Relaxed structures: WSSe

A second layer was laid on a sheet of WSSe, in different stackings. The atoms and the in-plane lattice relaxed, and the threefold axis kept the layers from sliding.

A sheet of WSSe, two layers, turned 180°, Se over W, relaxed in PBE+D3(BJ) (GPAW):
6
Lattice="1.6082 -2.7856 0 1.6082 2.7856 0 0 0 22.5053" pbc="T T F"
Se 0 0 6.498
W 1.608 -0.929 8.218
S 0 0 9.761
Se 1.608 -0.929 12.745
W 0 0 14.464
S 1.608 -0.929 16.008
